Relaxed structures: MgCd2S2Se

One point defect at a time was put into strained MgCd2S2Se: Mg vacancy; Se vacancy; Mg interstitial. The perfect cell has 24 atoms. Its lattice was held, and the atoms relaxed.

MgCd2S2Se (Cm), under -2.4% of biaxial strain in the (11-20) plane (on the ordered crystal's own axes), relaxed in PBEsol (VASP):
{"group": "Cm", "cell": {"a": 7.006, "b": 4.249, "c": 9.888, "beta": 90.0}, "sites": [["Cd", "2a", 0.1641, 0.5, 0.347], ["Cd", "2a", 0.4931, 0.5, 0.9848], ["Mg", "2a", 0.3315, 0, 0.6625], ["S", "2a", 0.1713, 0.5, 0.6001], ["S", "2a", 0.3345, 0, 0.907], ["Se", "2a", 0.0056, 0, 0.2486]]}

A neutral Mg vacancy in MgCd2S2Se (Cm), under -2.4% of biaxial strain in the (11-20) plane (on the ordered crystal's own axes), 24-atom cell, spin-polarized, relaxed in PBEsol (VASP):
23
Lattice="0 -7.0055 4.2489 0 -7.0055 -4.2489 9.8876 0 -4.2489" pbc="T T T"
S 8.72 -5.868 -6.373
Mg 6.558 -9.326 -4.255
Cd 9.66 -6.927 -4.322
S 9.005 -2.351 -4.257
Cd 9.66 -13.933 -4.175
S 9.005 -9.357 -4.241
Se 2.423 -7.024 -4.245
Cd 3.552 -4.656 -4.246
S 5.982 -4.678 -4.221
Se 2.47 -10.564 -2.124
Cd 9.662 -10.567 -2.124
Cd 3.459 -8.151 -2.124
S 5.944 -8.179 -2.124
S 9 -5.877 -2.124
Mg 6.551 -5.768 -2.124
Se 2.431 -3.549 -2.124
Cd 9.719 -3.479 -2.124
S 5.947 -1.227 -2.124
Cd 3.501 -1.131 -2.124
Mg 6.558 -9.326 0.006
Se 2.423 -7.024 -0.004
Cd 3.552 -4.656 -0.003
S 5.982 -4.678 -0.028

A neutral Se vacancy in MgCd2S2Se (Cm), under -2.4% of biaxial strain in the (11-20) plane (on the ordered crystal's own axes), 24-atom cell, relaxed in PBEsol (VASP):
23
Lattice="0 -7.0055 4.2489 0 -7.0055 -4.2489 9.8876 0 -4.2489" pbc="T T T"
Cd 9.88 -10.431 -6.374
S 9.049 -5.832 -6.414
S 8.9 -9.383 -4.249
Mg 6.372 -9.32 -4.249
Se 2.633 -7.161 -4.249
Cd 0.042 -7.024 -4.249
Cd 9.428 -6.962 -4.249
Cd 3.366 -4.668 -4.249
S 5.943 -4.711 -4.249
S 9.004 -2.358 -4.249
Se 2.597 -10.477 -2.198
S 5.864 -1.158 -2.17
Mg 6.581 -12.81 -2.146
Cd 9.88 -10.431 -2.124
S 5.864 -8.164 -2.079
Mg 6.581 -5.804 -2.103
S 9.049 -5.832 -2.084
Se 2.597 -3.472 -2.051
Cd 3.328 -7.9 -1.67
Mg 6.574 -9.33 0
Cd 3.278 -5.233 0
S 5.832 -4.727 0
Cd 3.328 -7.9 1.67

A neutral Mg interstitial in MgCd2S2Se (Cm), under -2.4% of biaxial strain in the (11-20) plane (on the ordered crystal's own axes), 24-atom cell, relaxed in PBEsol (VASP):
25
Lattice="0 -7.0055 4.2489 0 -7.0055 -4.2489 9.8876 0 -4.2489" pbc="T T T"
S 8.76 -5.789 -6.407
Cd 9.711 -10.463 -6.256
S 8.801 -9.26 -4.244
Mg 6.343 -9.123 -4.246
Se 3.973 -8.004 -4.245
Cd 0.966 -7.213 -4.216
Cd 9.563 -6.881 -4.242
Cd 2.897 -5.351 -4.242
S 5.51 -4.719 -4.241
Mg 6.697 -2.678 -4.242
S 9.132 -2.297 -4.24
S 6.169 -1.119 -2.466
Se 2.428 -3.603 -2.32
Cd 9.71 -10.458 -2.228
Mg 6.322 -5.709 -2.221
S 8.764 -5.794 -2.075
Mg 6.319 -12.709 -2.017
Se 2.429 -10.62 -1.925
S 6.17 -8.131 -1.775
Cd 3.563 -8.278 -1.683
Mg 7.911 -7.021 0.008
Se 2.339 -6.752 -0.004
S 5.903 -4.635 0.004
Cd 3.384 -4.26 -0.001
Cd 3.558 -8.264 1.69
